Relaxed structures: CoFe

The outermost plane of Fe on both faces of a (001) film of CoFe was replaced by Mn or Ru. The film has 4 atoms in its cell. They relaxed, at the in-plane lattice that an earlier step gave it.

A (001) film of CoFe, about 8 Å thick ({110} on the underlying cubic axes), spin-polarized, relaxed in PBEsol (VASP):
4
Lattice="2.4171 0 0 -0.8176 2.2746 0 0 0 18.8941" pbc="T T F"
Fe -0.009 1.706 6.536
Co 1.608 0.569 8.455
Co -0.009 1.706 10.439
Fe 1.608 0.569 12.358

A (001) film of CoFe, about 8 Å thick ({110} on the underlying cubic axes), with Mn for the outermost Fe, spin-polarized, relaxed in PBEsol (VASP):
4
Lattice="2.4171 0 0 -0.8176 2.2746 0 0 0 18.8205" pbc="T T F"
Mn -0.009 1.706 6.465
Co 1.608 0.569 8.428
Co -0.009 1.706 10.393
Mn 1.608 0.569 12.355

A (001) film of CoFe, about 8 Å thick ({110} on the underlying cubic axes), with Ru for the outermost Fe, spin-polarized, relaxed in PBEsol (VASP):
4
Lattice="2.4171 0 0 -0.8176 2.2746 0 0 0 18.8205" pbc="T T F"
Ru -0.009 1.706 6.317
Co 1.608 0.569 8.438
Co -0.009 1.706 10.383
Ru 1.608 0.569 12.503
